Orthorhombic Na2Co2Ge2O7 from first principles

The starting structure is that of Na2Zn2Si2O7 (Ama2), with Zn replaced by Co, and Si replaced by Ge.

Method
VASP relaxed the atoms and the lattice in PBE+U, with PBE PAW potentials (O, Na_pv, Co, Ge_d), a 520 eV cutoff, Gaussian smearing of 0.05 eV, U = 3.32 eV on Co d and 2×5×5 k-points along the computed cell's own vectors. r2SCAN was run once at that geometry, with no U, from the same starting spins. The spins are collinear and spin–orbit coupling is left out, so no moment has an orbital part. An atom's moment is the part within a sphere round it, so the atoms' moments needn't add up to the cell's. In a test, such moments on V to Ni lay typically 0.2 to 0.4 μB from measured ordered moments. In a test, a search of spin orders like the one below ended with antiparallel spins for three in four known antiferromagnets, and with parallel ones for seven in eight ferromagnets.

Computing times, on virtual CPUs of a shared server
Method | k-points | Work | Runs | Total CPU time
PBE+U (VASP) | 2×5×5 | 1 cell of 26 atoms, relaxed | 6 | 6.2 h
r2SCAN (VASP) | 2×5×5 | 1 cell of 26 atoms, fixed geometry | 1 | 94 min
A total includes any relaxation, mostly from another method's geometry, and further runs for band edges, spin states, other properties or references, whose cells and meshes can differ.

The PBE+U formation energy is against the pure elements, each relaxed by the same method but with no U on Co. It includes the fitted corrections of Wang et al. (2021) that the Materials Project uses: −0.687 eV for each O and −1.638 eV for each Co. In a test on known compounds, such values lay typically 0.05 eV per atom from measured enthalpies, and over 0.18 in one case of ten. It doesn't show whether the crystal is stable against other compounds.

Results
Property | Method and value
Net spin moment of the 26-atom cell | PBE+U gives 0.00 μB, r2SCAN gives 0.00 μB
Formation energy | PBE+U gives −1.897 eV/atom
Volume | PBE+U gives 13.90 Å³ per atom

In PBE+U the state given has antiparallel spins that cancel, and a gap at the computed k-points. Its spins started with sizes of 4 μB on Co. The crystal was first relaxed from a start with parallel spins, and two other patterns of signs were then tried at that geometry. The lower lay 12 meV per atom of Co below the first state, so it was relaxed in its turn and is the one given. The first had parallel spins, with a net moment of 12.00 μB for this cell. An order that wasn't tried may lie lower. The relaxation kept the symmetry of the atoms and their starting spins. Any distortions of under 0.02 Å were then averaged out.

Structure
The crystal is orthorhombic (Ama2). Its 26-atom cell in extended XYZ format, in Å:
26
Lattice="14.3053 0 0 0 4.7853 2.6404 0 -4.7853 2.6404" pbc="T T T"
O 5.285 0.444 3.657
O 9.02 -0.444 3.657
O 1.868 0.444 3.657
O 12.438 -0.444 3.657
O 6.349 -2.235 3.669
O 7.956 2.235 3.669
O 0.804 -2.235 3.669
O 13.502 2.235 3.669
O 5.347 -1.056 1.145
O 8.958 1.056 1.145
O 1.805 -1.056 1.145
O 12.5 1.056 1.145
O 10.729 1.906 3.347
O 3.576 -1.906 3.347
Na 3.576 -4.429 2.728
Na 10.729 4.429 2.728
Na 7.153 0 0.006
Na 0 0 0.006
Co 6.056 2.068 2.958
Co 8.249 -2.068 2.958
Co 1.097 2.068 2.958
Co 13.209 -2.068 2.958
Ge 5.158 -1.137 2.889
Ge 9.148 1.137 2.889
Ge 1.995 -1.137 2.889
Ge 12.31 1.137 2.889

Spin moments in μB, in the same order of atoms:
PBE+U: 0.04 −0.04 −0.04 0.04 0.00 0.00 0.00 0.00 0.05 −0.05 −0.05 0.05 0.00 0.00 0.00 0.00 0.00 0.00 2.68 −2.68 −2.68 2.68 0.01 −0.01 −0.01 0.01
r2SCAN: 0.06 −0.06 −0.06 0.06 −0.01 0.01 0.01 −0.01 0.06 −0.06 −0.06 0.06 0.00 0.00 0.00 0.00 0.00 0.00 2.62 −2.62 −2.62 2.62 0.01 −0.01 −0.01 0.01